Monoclinic In3AlGaN2P3 from first principles

In3AlGaN2P3 was built from In3Al2N2As3 (Cm; itself made from InAs by substitution) by replacing 50% of the Al by Ga in an ordered pattern, then replacing As by P.

Method
PBE: plane-wave DFT, gave the structure
SevenNet-l3i5: machine-learned potential, relaxed for itself

Computing times, on virtual CPUs of a shared Intel Xeon (Granite Rapids) server
Method | k-points | One run
PBE | 8×6×8 | 5 min on 1 CPU
r2SCAN | 8×6×8 | 5 min on 1 CPU
HSEsol | 4×3×4 | 4.5 min on 2 CPUs
SevenNet-l3i5 | n/a | under 1 s on 1 CPU
One run is the wall time to compute the 10-atom cell from scratch, at fixed geometry with those k-points, plus any analysis of its bands, orbitals and charges, which differs between methods.

The formation energy's elemental references include orthorhombic P.

Properties
Property | PBE | SevenNet-l3i5
Formation energy (eV/atom) | −0.198 | −0.209
Volume per atom (Å³) | 19.39 | 18.98
Bulk modulus (GPa) | n/a | 84

It has no band gap in PBE.

Stability
At 0 K, SevenNet-l3i5 finds no imaginary vibration in a supercell of 80 atoms.

Structure
The crystal is monoclinic (Cm). Its primitive cell in POSCAR format:
In3AlGaN2P3
1.0
0 3.805 0
-1.4658 0 5.122
8.4789 -1.9025 5.1366
N Ga Al P In
2 1 1 3 3
Direct
0.616 0.3657 0.2321
0.7835 0.2323 0.567
0.1068 0.1789 0.2136
0.6977 0.4958 0.3953
0.0051 0.0263 0.0102
0.1934 0.7717 0.3868
0.4007 0.6283 0.8015
0.5237 0.704 0.0474
0.2912 0.9995 0.5823
0.8819 0.3474 0.7638

Al has 2 N at 1.90 to 1.92 and 2 P at 2.39 Å; Ga has 2 N at 2.18 and 2 P at 2.36 to 2.39 Å.